Crystal record: MnFePtNi (Pmm2)

The starting structure is that of NiFe (P4/mmm), with half of the Fe replaced by Mn and half of the Ni replaced by Pt in one ordered arrangement.

PBE: plane-wave DFT (VASP), gave the structure
MACE-MPA-0: machine-learned potential, relaxed for itself
r2SCAN: meta-GGA DFT (our DFT code), relaxed for itself

Computing times, on virtual CPUs of a shared Intel Xeon (Granite Rapids) server
Method | k-points | One run
PBE (VASP) | 13×10×3 | not given
r2SCAN (our DFT code) | 13×10×3 | 97 s on 8 CPUs
MACE-MPA-0 | n/a | under 1 s on 1 CPU
One run is the wall time to compute the 8-atom cell from scratch, at fixed geometry with those k-points, plus any analysis of its bands, orbitals and charges, which differs between methods.

The density of states is a broadened average over interpolated bands, and can be 20% or more from the value at the Fermi level itself. The formation energy's elemental references include antiferromagnetic fcc Mn. Bulk MnFePtNi was computed with one antiparallel order, which can lower its symmetry. At its relaxed geometry under PBE, the parallel order ends about 20 meV per magnetic atom higher, and no other order was tried.

Property | PBE | MACE-MPA-0 | r2SCAN
Formation energy (eV/atom) | −0.148 | −0.155 | n/a
Volume per atom (Å³) | 13.19 | 13.19 | 13.23
Bulk modulus (GPa) | n/a | 173 | n/a
Density of states within 0.4 eV of E_F (states/eV per atom) | 0.96 | n/a | 0.61

It has no band gap in PBE, and the states at the Fermi level are mainly Fe d, Ni d and Mn d.

At 0 K, MACE-MPA-0 finds no imaginary vibration in a supercell of 64 atoms.

data_MnFePtNi
_symmetry_space_group_name_H-M 'Pmm2'
_symmetry_Int_Tables_number 25
_cell_length_a 2.728
_cell_length_b 3.584
_cell_length_c 5.398
_cell_angle_alpha 90
_cell_angle_beta 90
_cell_angle_gamma 90
loop_
_atom_site_label
_atom_site_fract_x
_atom_site_fract_y
_atom_site_fract_z
Mn1 0 0 0.5086
Fe1 0 0 0.9895
Ni1 0.5 0.5 0.756
Pt1 0.5 0.5 0.2459